Relaxed structures: Ba5Bi3O

One point defect at a time was put into Ba5Bi3O: Bi vacancy (site 2 of 3); Bi vacancy (site 3 of 3). The perfect cell has 36 atoms. Its lattice was held, and the atoms relaxed.

Ba5Bi3O (Fmmm), relaxed in r2SCAN:
{"group": "Fmmm", "cell": {"a": 12.838, "b": 13.792, "c": 15.992}, "sites": [["Ba", "8e", 0.25, 0.25, 0], ["Ba", "16m", 0, 0.1493, 0.3391], ["Ba", "16n", 0.1485, 0, 0.1454], ["Bi", "8f", 0.25, 0.25, 0.25], ["Bi", "8g", 0.1213, 0, 0.5], ["Bi", "8h", 0, 0.1538, 0], ["O", "8i", 0, 0, 0.2446]]}

Ba5Bi3O (Fmmm), relaxed in PBEsol:
{"group": "Fmmm", "cell": {"a": 12.683, "b": 13.485, "c": 15.761}, "sites": [["Ba", "8e", 0.25, 0.25, 0], ["Ba", "16m", 0, 0.1505, 0.3397], ["Ba", "16n", 0.1506, 0, 0.1469], ["Bi", "8f", 0.25, 0.25, 0.25], ["Bi", "8g", 0.123, 0, 0.5], ["Bi", "8h", 0, 0.1507, 0], ["O", "8i", 0, 0, 0.2454]]}

Ba5Bi3O (Fmmm), relaxed in r2SCAN+D3(BJ):
{"group": "Fmmm", "cell": {"a": 12.76, "b": 13.698, "c": 15.86}, "sites": [["Ba", "8e", 0.25, 0.25, 0], ["Ba", "16m", 0, 0.1503, 0.3391], ["Ba", "16n", 0.1495, 0, 0.1456], ["Bi", "8f", 0.25, 0.25, 0.25], ["Bi", "8g", 0.1214, 0, 0.5], ["Bi", "8h", 0, 0.1534, 0], ["O", "8i", 0, 0, 0.2449]]}

A neutral Bi vacancy (site 2 of 3) in Ba5Bi3O (Fmmm), 36-atom cell, relaxed in r2SCAN:
{"group": "Cmm2", "cell": {"a": 12.838, "b": 15.992, "c": 13.792}, "sites": [["Ba", "4d", 0.2462, 0.5, 0.5018], ["Ba", "4d", 0.2489, 0, 0.9956], ["Ba", "4e", 0, 0.1596, 0.0981], ["Ba", "4e", 0, 0.169, 0.3909], ["Ba", "4e", 0, 0.3508, 0.6086], ["Ba", "4e", 0, 0.3562, 0.8905], ["Ba", "8f", 0.1499, 0.357, 0.2457], ["Ba", "8f", 0.1521, 0.1557, 0.7637], ["Bi", "2a", 0, 0, 0.8881], ["Bi", "2b", 0, 0.5, 0.0952], ["Bi", "2b", 0, 0.5, 0.4035], ["Bi", "4c", 0.25, 0.25, 0], ["Bi", "4c", 0.25, 0.25, 0.5014], ["Bi", "4d", 0.1281, 0, 0.255], ["Bi", "4d", 0.1601, 0.5, 0.745], ["O", "4e", 0, 0.2513, 0.7521], ["O", "4e", 0, 0.2551, 0.246]]}

A neutral Bi vacancy (site 2 of 3) in Ba5Bi3O (Fmmm), 36-atom cell, relaxed in PBEsol:
{"group": "Cmm2", "cell": {"a": 12.683, "b": 15.761, "c": 13.485}, "sites": [["Ba", "4d", 0.247, 0.5, 0.5016], ["Ba", "4d", 0.2493, 0, 0.9962], ["Ba", "4e", 0, 0.1592, 0.0966], ["Ba", "4e", 0, 0.1678, 0.3933], ["Ba", "4e", 0, 0.3503, 0.6066], ["Ba", "4e", 0, 0.3548, 0.8929], ["Ba", "8f", 0.1514, 0.3557, 0.2466], ["Ba", "8f", 0.1535, 0.1558, 0.762], ["Bi", "2a", 0, 0, 0.8851], ["Bi", "2b", 0, 0.5, 0.0981], ["Bi", "2b", 0, 0.5, 0.4023], ["Bi", "4c", 0.25, 0.25, 0.0002], ["Bi", "4c", 0.25, 0.25, 0.5015], ["Bi", "4d", 0.1279, 0, 0.2542], ["Bi", "4d", 0.1564, 0.5, 0.7459], ["O", "4e", 0, 0.2507, 0.7517], ["O", "4e", 0, 0.2543, 0.2465]]}

A neutral Bi vacancy (site 2 of 3) in Ba5Bi3O (Fmmm), 36-atom cell, relaxed in r2SCAN+D3(BJ):
{"group": "Cmm2", "cell": {"a": 12.76, "b": 15.86, "c": 13.698}, "sites": [["Ba", "4d", 0.2467, 0.5, 0.5017], ["Ba", "4d", 0.249, 0, 0.9962], ["Ba", "4e", 0, 0.159, 0.0973], ["Ba", "4e", 0, 0.1682, 0.3921], ["Ba", "4e", 0, 0.3507, 0.6074], ["Ba", "4e", 0, 0.3557, 0.8916], ["Ba", "8f", 0.1509, 0.3563, 0.246], ["Ba", "8f", 0.1532, 0.156, 0.763], ["Bi", "2a", 0, 0, 0.8863], ["Bi", "2b", 0, 0.5, 0.0962], ["Bi", "2b", 0, 0.5, 0.4027], ["Bi", "4c", 0.25, 0.25, 0.0003], ["Bi", "4c", 0.25, 0.25, 0.5018], ["Bi", "4d", 0.129, 0, 0.2549], ["Bi", "4d", 0.159, 0.5, 0.7451], ["O", "4e", 0, 0.2513, 0.7516], ["O", "4e", 0, 0.2542, 0.2463]]}

A neutral Bi vacancy (site 3 of 3) in Ba5Bi3O (Fmmm), 36-atom cell, relaxed in r2SCAN:
{"group": "Amm2", "cell": {"a": 13.792, "b": 15.992, "c": 12.838}, "sites": [["Ba", "4c", 0.2364, 0, 0.9947], ["Ba", "4c", 0.2523, 0, 0.5011], ["Ba", "4d", 0, 0.1454, 0.3972], ["Ba", "4d", 0, 0.1456, 0.1022], ["Ba", "4e", 0.5, 0.1442, 0.5991], ["Ba", "4e", 0.5, 0.1467, 0.8931], ["Ba", "8f", 0.1462, 0.1567, 0.7473], ["Ba", "8f", 0.3498, 0.1599, 0.2587], ["Bi", "2a", 0, 0, 0.6105], ["Bi", "2a", 0, 0, 0.8848], ["Bi", "2b", 0.5, 0, 0.3705], ["Bi", "4c", 0.1562, 0, 0.2498], ["Bi", "4c", 0.3462, 0, 0.7532], ["Bi", "8f", 0.2558, 0.2451, 0.0018], ["O", "4d", 0, 0.2473, 0.2494], ["O", "4e", 0.5, 0.2471, 0.7509]]}

A neutral Bi vacancy (site 3 of 3) in Ba5Bi3O (Fmmm), 36-atom cell, relaxed in PBEsol:
{"group": "Amm2", "cell": {"a": 13.485, "b": 15.761, "c": 12.683}, "sites": [["Ba", "4c", 0.239, 0, 0.9955], ["Ba", "4c", 0.2522, 0, 0.5007], ["Ba", "4d", 0, 0.1461, 0.0999], ["Ba", "4d", 0, 0.1466, 0.3995], ["Ba", "4e", 0.5, 0.1454, 0.5983], ["Ba", "4e", 0.5, 0.1471, 0.8955], ["Ba", "8f", 0.1486, 0.1582, 0.7473], ["Ba", "8f", 0.3492, 0.1587, 0.2579], ["Bi", "2a", 0, 0, 0.6152], ["Bi", "2a", 0, 0, 0.88], ["Bi", "2b", 0.5, 0, 0.3725], ["Bi", "4c", 0.1531, 0, 0.2497], ["Bi", "4c", 0.3478, 0, 0.7525], ["Bi", "8f", 0.2547, 0.2455, 0.0012], ["O", "4d", 0, 0.2465, 0.2491], ["O", "4e", 0.5, 0.2475, 0.7516]]}

A neutral Bi vacancy (site 3 of 3) in Ba5Bi3O (Fmmm), 36-atom cell, relaxed in r2SCAN+D3(BJ):
{"group": "Amm2", "cell": {"a": 13.698, "b": 15.86, "c": 12.76}, "sites": [["Ba", "4c", 0.2373, 0, 0.9954], ["Ba", "4c", 0.2522, 0, 0.5009], ["Ba", "4d", 0, 0.146, 0.101], ["Ba", "4d", 0, 0.1461, 0.3986], ["Ba", "4e", 0.5, 0.1442, 0.5983], ["Ba", "4e", 0.5, 0.1468, 0.8947], ["Ba", "8f", 0.1473, 0.1569, 0.7474], ["Ba", "8f", 0.349, 0.1598, 0.258], ["Bi", "2a", 0, 0, 0.6114], ["Bi", "2a", 0, 0, 0.8841], ["Bi", "2b", 0.5, 0, 0.3693], ["Bi", "4c", 0.1552, 0, 0.2499], ["Bi", "4c", 0.3467, 0, 0.7532], ["Bi", "8f", 0.2555, 0.2453, 0.0017], ["O", "4d", 0, 0.2475, 0.2494], ["O", "4e", 0.5, 0.2471, 0.7509]]}
